Relaxed structures: Ga2F3

Hydrostatic pressure was applied to Ga2F3. The atoms and the lattice relaxed at each pressure.

Ga2F3 (C2/m), relaxed in HSE06 (VASP):
{"group": "C2/m", "cell": {"a": 14.574, "b": 4.0, "c": 5.232, "beta": 104.25}, "sites": [["F", "4i", 0.0613, 0.5, 0.8072], ["F", "4i", 0.0819, 0, 0.4951], ["F", "4i", 0.1834, 0, 0.9924], ["Ga", "4i", 0.0362, 0, 0.8124], ["Ga", "4i", 0.2153, 0.5, 0.2567]]}

Ga2F3 (C2/m), relaxed in PBEsol (VASP):
{"group": "C2/m", "cell": {"a": 14.328, "b": 4.012, "c": 5.138, "beta": 105.47}, "sites": [["F", "4i", 0.0672, 0.5, 0.8213], ["F", "4i", 0.0843, 0, 0.4972], ["F", "4i", 0.1866, 0, 0.0076], ["Ga", "4i", 0.0396, 0, 0.8198], ["Ga", "4i", 0.2144, 0.5, 0.2634]]}

Ga2F3 (C2/m), at 4 GPa, relaxed in HSE06 (VASP):
{"group": "C2/m", "cell": {"a": 13.979, "b": 3.958, "c": 5.126, "beta": 104.68}, "sites": [["F", "4i", 0.0634, 0.5, 0.8032], ["F", "4i", 0.0857, 0, 0.4946], ["F", "4i", 0.1868, 0, 0.0007], ["Ga", "4i", 0.0383, 0, 0.8158], ["Ga", "4i", 0.2135, 0.5, 0.2688]]}

Ga2F3 (C2/m), at 4 GPa, relaxed in PBEsol (VASP):
{"group": "C2/m", "cell": {"a": 13.754, "b": 3.96, "c": 5.064, "beta": 106.03}, "sites": [["F", "4i", 0.0666, 0.5, 0.8102], ["F", "4i", 0.0883, 0, 0.498], ["F", "4i", 0.1905, 0, 0.0151], ["Ga", "4i", 0.0403, 0, 0.8215], ["Ga", "4i", 0.2139, 0.5, 0.2756]]}

Ga2F3 (C2/m), at 4 GPa, relaxed in r2SCAN (VASP):
{"group": "C2/m", "cell": {"a": 13.746, "b": 3.929, "c": 5.163, "beta": 107.41}, "sites": [["F", "4i", 0.0608, 0.5, 0.7978], ["F", "4i", 0.0882, 0, 0.5047], ["F", "4i", 0.1902, 0, 0.0062], ["Ga", "4i", 0.0365, 0, 0.8185], ["Ga", "4i", 0.222, 0.5, 0.2772]]}

Ga2F3 (C2/m), at 8 GPa, relaxed in HSE06 (VASP):
{"group": "C2/m", "cell": {"a": 13.556, "b": 3.92, "c": 5.064, "beta": 105.55}, "sites": [["F", "4i", 0.0637, 0.5, 0.7981], ["F", "4i", 0.0886, 0, 0.4967], ["F", "4i", 0.1901, 0, 0.0085], ["Ga", "4i", 0.0391, 0, 0.8181], ["Ga", "4i", 0.2127, 0.5, 0.2763]]}

Ga2F3 (C2/m), at 8 GPa, relaxed in PBEsol (VASP):
{"group": "C2/m", "cell": {"a": 13.328, "b": 3.923, "c": 5.021, "beta": 107.06}, "sites": [["F", "4i", 0.0654, 0.5, 0.8018], ["F", "4i", 0.0914, 0, 0.5016], ["F", "4i", 0.1942, 0, 0.0229], ["Ga", "4i", 0.0406, 0, 0.8233], ["Ga", "4i", 0.2123, 0.5, 0.282]]}

Ga2F3 (C2/m), at 8 GPa, relaxed in r2SCAN (VASP):
{"group": "C2/m", "cell": {"a": 13.358, "b": 3.896, "c": 5.127, "beta": 108.97}, "sites": [["F", "4i", 0.0602, 0.5, 0.7938], ["F", "4i", 0.0912, 0, 0.5108], ["F", "4i", 0.1942, 0, 0.0163], ["Ga", "4i", 0.0372, 0, 0.822], ["Ga", "4i", 0.2212, 0.5, 0.2837]]}

Ga2F3 (C2/m), at 16 GPa, relaxed in HSE06 (VASP):
{"group": "C2/m", "cell": {"a": 12.876, "b": 3.861, "c": 5.071, "beta": 109.86}, "sites": [["F", "4i", 0.0595, 0.5, 0.7889], ["F", "4i", 0.0946, 0, 0.5155], ["F", "4i", 0.1984, 0, 0.0298], ["Ga", "4i", 0.0381, 0, 0.8231], ["Ga", "4i", 0.2127, 0.5, 0.2831]]}

Ga2F3 (C2/m), at 16 GPa, relaxed in PBEsol (VASP):
{"group": "C2/m", "cell": {"a": 12.593, "b": 3.851, "c": 5.14, "beta": 113.85}, "sites": [["F", "4i", 0.0557, 0.5, 0.7857], ["F", "4i", 0.099, 0, 0.5347], ["F", "4i", 0.2073, 0, 0.0581], ["Ga", "4i", 0.0388, 0, 0.8304], ["Ga", "4i", 0.2097, 0.5, 0.2894]]}

Ga2F3 (C2/m), at 16 GPa, relaxed in r2SCAN (VASP):
{"group": "C2/m", "cell": {"a": 12.411, "b": 3.796, "c": 5.283, "beta": 113.0}, "sites": [["F", "4i", 0.0529, 0.5, 0.3234], ["F", "4i", 0.0982, 0, 0.6518], ["F", "4i", 0.2076, 0, 0.3567], ["Ga", "4i", 0.0361, 0, 0.2399], ["Ga", "4i", 0.2206, 0.5, 0.145]]}
